Computed properties of Ge5S3Te2 (Immm)

This crystal was derived from Pb5S3Se2 (Immm; itself made from PbS by substitution) by replacing Pb by Mg, then replacing Se by Te, then replacing Mg by Ge.

How was it computed?
Structure relaxed by r2SCAN in our DFT code. Also run on that structure: the hybrid HSE06 (VASP). Relaxed separately: PBEsol (our DFT code).

Computing times, on virtual CPUs of a shared AMD EPYC server
Method | k-points | One run
r2SCAN (our DFT code) | 6×6×6 | 79 s on 1 CPU
r2SCAN (VASP) | 6×6×6 | not given
PBEsol (our DFT code) | 6×6×6 | 52 s on 1 CPU
TASK (GPAW) | 6×6×6 | not given
r2SCAN+rVV10 (our DFT code) | 6×6×6 | 46 s on 1 CPU
HISS (our DFT code) | 4×4×4 | 77 s on 2 CPUs
HSE06 (VASP) | 4×4×4 | not given
One run is the wall time to compute the 10-atom cell from scratch, at fixed geometry with those k-points, plus any analysis of its bands, orbitals and charges, which differs between methods.

A machine-learned potential finds that this structure, once disturbed, distorts and gains at least 60 meV per atom. Spin-orbit coupling is left out of the properties listed below, though the crystal holds Te. The formation energy's elemental references include the S8 molecule.

What does the calculation predict?
Property | r2SCAN | HSE06 | PBEsol
Band gap (eV) | 0.00 | 0.16 | 0.00
Formation energy (eV/atom) | −0.039 | n/a | −0.157
Volume per atom (Å³) | 22.48 | n/a | 21.72
Highest TO phonon at Γ (cm⁻¹) | n/a | n/a | 225

It has no band gap in r2SCAN.

What is known of its stability?
The polar vibrations of monochalcogenides of Ge, Sn or Pb are sensitive to the pseudopotential, the basis and, with a narrow gap or none, the k-mesh. Under one functional, two programs can differ on them by tens of cm⁻¹, and even on whether the cell is stable, so a difference between methods needn't come from the functional. At 0 K, PBEsol finds it unstable, with imaginary vibration at the zone centre (down to 120i cm⁻¹).

Where are the atoms?
The crystal is orthorhombic (Immm). Its primitive cell in POSCAR format:
Ge5S3Te2
1.0
-3.9769 0 0
0 5.694 0
1.9884 -2.847 -9.928
S Te Ge
3 2 5
Direct
0.9056 0.4056 0.8113
0.0944 0.5944 0.1887
0.5 0 0
0.3003 0.8003 0.6007
0.6997 0.1997 0.3993
0.0914 0.0914 0.1829
0.5 0.5 0
0.9086 0.9086 0.8171
0.3115 0.3115 0.623
0.6885 0.6885 0.377